Crystal record: Cd2SnSiO6 (R3)

Cd2SnSiO6 was derived from CdSnO3 (R32; itself made from In2O3 by substitution) by replacing 50% of the Sn by Si in an ordered pattern.

How was it computed?
PBE: plane-wave DFT (VASP), gave the structure
HSE06@PBE: hybrid DFT (GPAW), at the PBE geometry
MACE-MPA-0: machine-learned potential, relaxed for itself
r2SCAN+D3(BJ): meta-GGA DFT (VASP), at the PBE geometry

Computing times, on virtual CPUs of a shared server
Method | k-points | One run
PBE (VASP) | 6×6×6 | not given
r2SCAN+D3(BJ) (VASP) | 6×6×6 | not given
HSE06@PBE (GPAW) | 3×3×3 | 2.3 min on 2 CPUs
MACE-MPA-0 | n/a | under 1 s on 1 CPU
One run is the wall time to compute the 10-atom cell from scratch, at fixed geometry with those k-points, plus any analysis of its bands, orbitals and charges, which differs between methods.

Where are the atoms?
Trigonal, R3 (No. 146, hexagonal axes), with a = 5.474 Å, c = 13.720 Å
O 9b (0.3213, 0.4042, 0.1754), 9b (0.0475, 0.3786, 0.3321)
Cd 3a (0, 0, 0.8805), 3a (0, 0, 0.1112)
Si 3a (0, 0, 0.5970)
Sn 3a (0, 0, 0.3887)

Cd has 6 O at 2.18 to 2.55 Å; Si has 6 O at 1.83 to 1.85 Å; Sn has 6 O at 2.10 to 2.17 Å.

What is known of its stability?
At 0 K, MACE-MPA-0 finds no imaginary vibration in a supercell of 80 atoms. Its PBE energy of mixing from CdSnO3 and CdSiO3 in the R32 structure is −15 meV/atom.

What does the calculation predict?
Property | Method and value
Band gap (eV) | PBE gives 0.72, HSE06@PBE gives 2.25, r2SCAN+D3(BJ) gives 1.21
Formation energy (eV/atom) | PBE gives −1.595, MACE-MPA-0 gives −1.754
Volume per atom (Å³) | PBE gives 11.87, MACE-MPA-0 gives 11.83
Bulk modulus (GPa) | MACE-MPA-0 gives 161
Harmonic-mean electron mass (m_e) | PBE gives 0.186

In PBE the gap is indirect; the valence edge is mainly O p; the conduction edge is mainly O s, Sn s and Cd s.